Relaxed structures: ScNbO4

In ScNbO4, every Nb atom was replaced by Sb or Ta. Each began in the structure of ScNbO4, and the atoms and the lattice relaxed within its symmetry.

ScNbO4 (C2/m), relaxed in BLYP (SIESTA):
{"group": "C2/m", "cell": {"a": 13.107, "b": 3.949, "c": 6.988, "beta": 107.01}, "sites": [["Nb", "4i", 0.101, 0, 0.7232], ["O", "4i", 0.0513, 0, 0.3634], ["O", "4i", 0.1303, 0.5, 0.7022], ["O", "4i", 0.1346, 0, 0.997], ["O", "4i", 0.2496, 0, 0.6452], ["Sc", "4i", 0.1973, 0, 0.3019]]}

ScSbO4 (C2/m), relaxed in PBEsol (our DFT code):
{"group": "C2/m", "cell": {"a": 13.082, "b": 3.926, "c": 6.731, "beta": 107.44}, "sites": [["O", "4i", 0.0563, 0, 0.3769], ["O", "4i", 0.1311, 0, 0.9909], ["O", "4i", 0.1326, 0.5, 0.6882], ["O", "4i", 0.2494, 0, 0.6532], ["Sb", "4i", 0.1027, 0, 0.6992], ["Sc", "4i", 0.1958, 0, 0.2845]]}

ScTaO4 (C2/m), relaxed in HSE06 (our DFT code):
{"group": "C2/m", "cell": {"a": 12.883, "b": 3.896, "c": 6.817, "beta": 107.16}, "sites": [["O", "4i", 0.0525, 0, 0.3693], ["O", "4i", 0.1298, 0.5, 0.6975], ["O", "4i", 0.135, 0, 0.9927], ["O", "4i", 0.2496, 0, 0.6465], ["Sc", "4i", 0.1967, 0, 0.2978], ["Ta", "4i", 0.1021, 0, 0.7146]]}

ScTaO4 (C2/m), relaxed in r2SCAN+D3(BJ)-ATM (our DFT code):
{"group": "C2/m", "cell": {"a": 12.861, "b": 3.895, "c": 6.82, "beta": 107.16}, "sites": [["O", "4i", 0.0527, 0, 0.3691], ["O", "4i", 0.1291, 0.5, 0.697], ["O", "4i", 0.1352, 0, 0.9937], ["O", "4i", 0.25, 0, 0.6466], ["Sc", "4i", 0.1966, 0, 0.2982], ["Ta", "4i", 0.1022, 0, 0.715]]}

ScTaO4 (C2/m), relaxed in BLYP (SIESTA):
{"group": "C2/m", "cell": {"a": 13.108, "b": 3.943, "c": 6.958, "beta": 107.15}, "sites": [["O", "4i", 0.052, 0, 0.3673], ["O", "4i", 0.129, 0.5, 0.7001], ["O", "4i", 0.1339, 0, 0.9947], ["O", "4i", 0.2496, 0, 0.6482], ["Sc", "4i", 0.1953, 0, 0.2969], ["Ta", "4i", 0.1017, 0, 0.7181]]}
